Relaxed structures: ScSbNi2O6

In ScSbNi2O6, one Ni atom in 8 (site 2 of 2) was replaced by V, Zn or Ge. All runs used one cell of 40 atoms, in which the atoms and the lattice relaxed.

ScSbNi2O6 (R3), spin-polarized, relaxed in r2SCAN (VASP):
{"group": "R3", "cell": {"a": 5.163, "c": 14.065}, "sites": [["Ni", "3a", 0, 0, 0.5036], ["Ni", "3a", 0, 0, 0.9986], ["O", "9b", 0.0127, 0.3184, 0.9023], ["O", "9b", 0.0391, 0.6707, 0.0639], ["Sb", "3a", 0, 0, 0.3029], ["Sc", "3a", 0, 0, 0.7964]]}

ScSbNi2O6 (R3), spin-polarized, relaxed in PBEsol (VASP):
{"group": "R3", "cell": {"a": 5.133, "c": 14.044}, "sites": [["Ni", "3a", 0, 0, 0.5013], ["Ni", "3a", 0, 0, 0.9966], ["O", "9b", 0.0037, 0.3122, 0.9028], ["O", "9b", 0.0404, 0.6775, 0.065], ["Sb", "3a", 0, 0, 0.3024], ["Sc", "3a", 0, 0, 0.7967]]}

V substituting for Ni (site 2 of 2) in ScSbNi2O6 (R3), 1 in 8, spin-polarized, relaxed in r2SCAN (VASP):
{"group": "R3", "cell": {"a": 10.344, "c": 14.101}, "sites": [["Ni", "3a", 0, 0, 0.9986], ["Ni", "9b", 0.0003, 0.5003, 0.9992], ["Ni", "9b", 0.0007, 0.5002, 0.5036], ["O", "9b", 0.0019, 0.649, 0.3976], ["O", "9b", 0.0135, 0.8389, 0.2352], ["O", "9b", 0.0138, 0.3401, 0.2357], ["O", "9b", 0.0177, 0.1861, 0.7306], ["O", "9b", 0.1473, 0.0003, 0.3964], ["O", "9b", 0.1584, 0.6733, 0.2356], ["O", "9b", 0.1586, 0.1526, 0.9026], ["O", "9b", 0.1691, 0.4827, 0.731], ["Sb", "3a", 0, 0, 0.3004], ["Sb", "9b", 0.1671, 0.3345, 0.6369], ["Sc", "3a", 0, 0, 0.7966], ["Sc", "9b", 0.0008, 0.5005, 0.7967], ["V", "3a", 0, 0, 0.5022]]}

V substituting for Ni (site 2 of 2) in ScSbNi2O6 (R3), 1 in 8, spin-polarized, relaxed in PBEsol (VASP):
{"group": "R3", "cell": {"a": 10.294, "c": 14.051}, "sites": [["Ni", "3a", 0, 0, 0.9964], ["Ni", "9b", 0.0004, 0.4999, 0.9984], ["Ni", "9b", 0.0012, 0.5006, 0.5014], ["O", "9b", 0.0062, 0.6517, 0.3978], ["O", "9b", 0.012, 0.8332, 0.2366], ["O", "9b", 0.0124, 0.3345, 0.2363], ["O", "9b", 0.0145, 0.186, 0.7314], ["O", "9b", 0.1466, 0.0019, 0.3999], ["O", "9b", 0.1563, 0.154, 0.9028], ["O", "9b", 0.1653, 0.6735, 0.2326], ["O", "9b", 0.173, 0.4856, 0.732], ["Sb", "3a", 0, 0, 0.2997], ["Sb", "9b", 0.1661, 0.3338, 0.636], ["Sc", "3a", 0, 0, 0.7969], ["Sc", "9b", 0.0039, 0.5028, 0.7971], ["V", "3a", 0, 0, 0.5012]]}

Zn substituting for Ni (site 2 of 2) in ScSbNi2O6 (R3), 1 in 8, spin-polarized, relaxed in r2SCAN (VASP):
{"group": "R3", "cell": {"a": 10.347, "c": 14.066}, "sites": [["Ni", "3a", 0, 0, 0.9984], ["Ni", "9b", 0.001, 0.5, 0.9984], ["Ni", "9b", 0.1667, 0.8328, 0.8372], ["O", "9b", 0.0019, 0.6489, 0.3972], ["O", "9b", 0.0138, 0.341, 0.2349], ["O", "9b", 0.0143, 0.8408, 0.2354], ["O", "9b", 0.0181, 0.1857, 0.7296], ["O", "9b", 0.1501, 0.0002, 0.3959], ["O", "9b", 0.1568, 0.6738, 0.2352], ["O", "9b", 0.1586, 0.1529, 0.9022], ["O", "9b", 0.1696, 0.4828, 0.7306], ["Sb", "3a", 0, 0, 0.3048], ["Sb", "9b", 0.1671, 0.8324, 0.6364], ["Sc", "3a", 0, 0, 0.7964], ["Sc", "9b", 0.0014, 0.5005, 0.7956], ["Zn", "3a", 0, 0, 0.5159]]}

Zn substituting for Ni (site 2 of 2) in ScSbNi2O6 (R3), 1 in 8, spin-polarized, relaxed in PBEsol (VASP):
{"group": "R3", "cell": {"a": 10.3, "c": 14.036}, "sites": [["Ni", "3a", 0, 0, 0.9963], ["Ni", "9b", 0.0011, 0.4997, 0.9968], ["Ni", "9b", 0.1666, 0.8327, 0.8352], ["O", "9b", 0.0009, 0.1521, 0.3966], ["O", "9b", 0.0054, 0.6518, 0.3982], ["O", "9b", 0.0125, 0.3371, 0.2352], ["O", "9b", 0.0131, 0.837, 0.236], ["O", "9b", 0.0157, 0.1862, 0.7303], ["O", "9b", 0.1555, 0.1542, 0.9026], ["O", "9b", 0.159, 0.6768, 0.2354], ["O", "9b", 0.1739, 0.4857, 0.7317], ["Sb", "3a", 0, 0, 0.3049], ["Sb", "9b", 0.167, 0.8321, 0.636], ["Sc", "3a", 0, 0, 0.7966], ["Sc", "9b", 0.0033, 0.5014, 0.7957], ["Zn", "3a", 0, 0, 0.5143]]}

Ge substituting for Ni (site 2 of 2) in ScSbNi2O6 (R3), 1 in 8, spin-polarized, relaxed in r2SCAN (VASP):
{"group": "R3", "cell": {"a": 10.429, "c": 14.089}, "sites": [["Ge", "3a", 0, 0, 0.5186], ["Ni", "3a", 0, 0, 0.9984], ["Ni", "9b", 0.0001, 0.5004, 0.5047], ["Ni", "9b", 0.0024, 0.5012, 0.9985], ["O", "9b", 0.0007, 0.6476, 0.3985], ["O", "9b", 0.0137, 0.8423, 0.2353], ["O", "9b", 0.0142, 0.3435, 0.2344], ["O", "9b", 0.0194, 0.1854, 0.7277], ["O", "9b", 0.1414, 0.6755, 0.2355], ["O", "9b", 0.1538, 0.0041, 0.3938], ["O", "9b", 0.1554, 0.1514, 0.9027], ["O", "9b", 0.1713, 0.4834, 0.7314], ["Sb", "3a", 0, 0, 0.3038], ["Sb", "9b", 0.1682, 0.8299, 0.6371], ["Sc", "3a", 0, 0, 0.7957], ["Sc", "9b", 0.0051, 0.5028, 0.7953]]}

Ge substituting for Ni (site 2 of 2) in ScSbNi2O6 (R3), 1 in 8, spin-polarized, relaxed in PBEsol (VASP):
{"group": "R3", "cell": {"a": 10.37, "c": 14.081}, "sites": [["Ge", "3a", 0, 0, 0.5157], ["Ni", "3a", 0, 0, 0.9961], ["Ni", "9b", 0.0003, 0.5003, 0.5025], ["Ni", "9b", 0.0027, 0.5006, 0.9968], ["O", "9b", 0.0002, 0.8471, 0.9031], ["O", "9b", 0.0045, 0.6511, 0.3994], ["O", "9b", 0.0127, 0.8381, 0.2357], ["O", "9b", 0.0129, 0.3394, 0.2348], ["O", "9b", 0.0169, 0.1861, 0.7291], ["O", "9b", 0.1483, 0.6788, 0.2365], ["O", "9b", 0.1556, 0.0036, 0.394], ["O", "9b", 0.1759, 0.4865, 0.7325], ["Sb", "3a", 0, 0, 0.3035], ["Sb", "9b", 0.168, 0.8299, 0.6369], ["Sc", "3a", 0, 0, 0.7961], ["Sc", "9b", 0.0072, 0.5036, 0.7953]]}
